Relaxed structures: TaNbNi

Films of TaNbNi with (010) faces were cut to different thicknesses. Each has the bulk's composition, and bare surfaces. Indices refer to the conventional cell of the ordered crystal (Fddd). The in-plane lattice was held at the bulk's, and all atoms relaxed.

TaNbNi (Fddd), relaxed in PBEsol:
{"group": "Fddd", "origin": 2, "cell": {"a": 5.021, "b": 8.377, "c": 17.391}, "sites": [["Nb", "16g", 0.125, 0.125, 0.0465], ["Ni", "16g", 0.125, 0.125, 0.5014], ["Ta", "16f", 0.125, 0.2975, 0.625]]}

The (010) surface of TaNbNi (Fddd), 4.2 Å film, relaxed in r2SCAN:
12
Lattice="9.0963 -0.0054 0 -1.4029 4.8587 0 0 0 16.3933" pbc="T T F"
Ta -0.701 2.429 6.774
Ni 6.717 0.523 7.11
Ni 0.977 4.331 7.11
Nb 2.456 2.101 7.301
Nb 5.237 2.752 7.301
Ta 0 0 8.017
Ta 4.548 -0.003 8.377
Nb 7.004 2.099 9.093
Nb 0.689 2.755 9.093
Ni 2.169 0.525 9.283
Ni 5.525 4.328 9.283
Ta 3.847 2.427 9.62

The (010) surface of TaNbNi (Fddd), 4.2 Å film, relaxed in PBEsol:
12
Lattice="9.0513 0.0004 0 -1.3929 4.824 0 0 0 16.3933" pbc="T T F"
Ta -0.696 2.412 6.78
Ni 6.675 0.521 7.114
Ni 0.984 4.303 7.114
Nb 2.447 2.093 7.308
Nb 5.211 2.731 7.308
Ta 0 0 8.009
Ta 4.526 0 8.384
Nb 6.973 2.093 9.085
Nb 0.686 2.731 9.085
Ni 2.149 0.521 9.279
Ni 5.509 4.303 9.279
Ta 3.829 2.412 9.614

The (010) surface of TaNbNi (Fddd), 6.3 Å film, relaxed in r2SCAN:
18
Lattice="9.0963 -0.0054 0 -1.4029 4.8587 0 0 0 18.4878" pbc="T T F"
Ta -0.701 2.429 6.774
Ni 6.652 0.581 7.096
Ni 1.042 4.272 7.096
Nb 2.544 2.092 7.229
Nb 5.149 2.761 7.229
Ta 0 0 7.831
Ta 4.548 -0.003 8.491
Ni 2.125 0.613 9.244
Nb 6.983 2.016 9.244
Nb 0.711 2.837 9.244
Ni 5.569 4.24 9.244
Ta 3.847 2.427 9.997
Ta 0 0 10.657
Nb 5.828 0.409 11.259
Nb 1.865 4.445 11.259
Ni 1.756 1.8 11.392
Ni 5.938 3.054 11.392
Ta -0.701 2.429 11.714

The (010) surface of TaNbNi (Fddd), 6.3 Å film, relaxed in PBEsol:
18
Lattice="9.0513 0.0004 0 -1.3929 4.824 0 0 0 18.4878" pbc="T T F"
Ta -0.696 2.412 6.792
Ni 6.614 0.572 7.104
Ni 1.045 4.252 7.104
Nb 2.53 2.084 7.247
Nb 5.128 2.74 7.247
Ta 0 0 7.844
Ta 4.526 0 8.494
Ni 2.116 0.611 9.244
Nb 6.95 2.007 9.244
Nb 0.708 2.818 9.244
Ni 5.542 4.213 9.244
Ta 3.829 2.412 9.994
Ta 0 0 10.644
Nb 5.799 0.415 11.241
Nb 1.859 4.409 11.241
Ni 1.757 1.783 11.384
Ni 5.901 3.041 11.384
Ta -0.696 2.412 11.696

The (010) surface of TaNbNi (Fddd), 8.4 Å film, relaxed in r2SCAN:
24
Lattice="9.0963 -0.0054 0 -1.4029 4.8587 0 0 0 20.5822" pbc="T T F"
Ta -0.701 2.429 6.766
Ni 6.671 0.562 7.079
Ni 1.022 4.291 7.079
Nb 2.537 2.111 7.219
Nb 5.157 2.743 7.219
Ta 0 0 7.855
Ta 4.548 -0.003 8.46
Ni 2.093 0.6 9.234
Nb 7.04 2.026 9.21
Nb 0.653 2.827 9.21
Ni 5.601 4.254 9.234
Ta 3.847 2.427 9.836
Ta 0 0 10.746
Ni 1.754 1.827 11.349
Ni 5.939 3.026 11.349
Nb 5.903 0.395 11.372
Nb 1.79 4.458 11.372
Ta -0.701 2.429 12.123
Ta 3.847 2.427 12.728
Nb 1.31 0.316 13.363
Nb 6.383 4.537 13.363
Ni 6.272 1.859 13.503
Ni 1.422 2.994 13.503
Ta 4.548 -0.003 13.817

The (010) surface of TaNbNi (Fddd), 8.4 Å film, relaxed in PBEsol:
24
Lattice="9.0513 0.0004 0 -1.3929 4.824 0 0 0 20.5822" pbc="T T F"
Ta -0.696 2.412 6.791
Ni 6.63 0.551 7.094
Ni 1.028 4.273 7.094
Nb 2.526 2.107 7.243
Nb 5.132 2.717 7.243
Ta 0 0 7.865
Ta 4.526 0 8.479
Ni 2.083 0.598 9.24
Nb 7.008 2.014 9.217
Nb 0.65 2.81 9.217
Ni 5.575 4.226 9.24
Ta 3.829 2.412 9.845
Ta 0 0 10.737
Ni 1.746 1.814 11.343
Ni 5.912 3.01 11.343
Nb 5.872 0.398 11.365
Nb 1.786 4.426 11.365
Ta -0.696 2.412 12.103
Ta 3.829 2.412 12.717
Nb 1.303 0.305 13.339
Nb 6.355 4.52 13.339
Ni 6.251 1.861 13.488
Ni 1.408 2.963 13.488
Ta 4.526 0 13.791
